Relaxed structures: KLuS2

The amount of Sr in KLuS2 was varied, by putting it in place of one K atom in cells of 28 and 16 atoms. In each cell the atoms and the lattice relaxed.

KLuS2 (R-3m), relaxed in TPSS (VASP):
{"group": "R-3m", "cell": {"a": 3.865, "c": 21.479}, "sites": [["K", "3a", 0, 0, 0], ["Lu", "3b", 0, 0, 0.5], ["S", "6c", 0, 0, 0.2348]]}

Sr substituting for K in KLuS2 (R-3m), 14.3% Sr, spin-polarized, relaxed in PBE (VASP):
{"group": "R-3", "cell": {"a": 10.508, "c": 21.625}, "sites": [["K", "18f", 0.0442, 0.8115, 0.6666], ["Lu", "3b", 0, 0, 0.5], ["Lu", "18f", 0.0472, 0.8088, 0.1667], ["S", "6c", 0, 0, 0.2329], ["S", "18f", 0.0467, 0.8129, 0.9036], ["S", "18f", 0.0482, 0.8088, 0.4333], ["Sr", "3a", 0, 0, 0]]}

Sr substituting for K in KLuS2 (R-3m), 25% Sr, relaxed in PBE (VASP):
{"group": "R-3m", "cell": {"a": 7.942, "c": 21.35}, "sites": [["K", "9e", 0, 0.5, 0], ["Lu", "3b", 0, 0, 0.5], ["Lu", "9d", 0, 0.5, 0.5], ["S", "6c", 0, 0, 0.2338], ["S", "18h", 0.0038, 0.5019, 0.7633], ["Sr", "3a", 0, 0, 0]]}

Sr substituting for K in KLuS2 (R-3m), 25% Sr, relaxed in TPSS (VASP):
{"group": "R-3m", "cell": {"a": 7.729, "c": 20.877}, "sites": [["K", "9e", 0, 0.5, 0], ["Lu", "3b", 0, 0, 0.5], ["Lu", "9d", 0, 0.5, 0.5], ["S", "6c", 0, 0, 0.2355], ["S", "18h", 0.0028, 0.5014, 0.7621], ["Sr", "3a", 0, 0, 0]]}
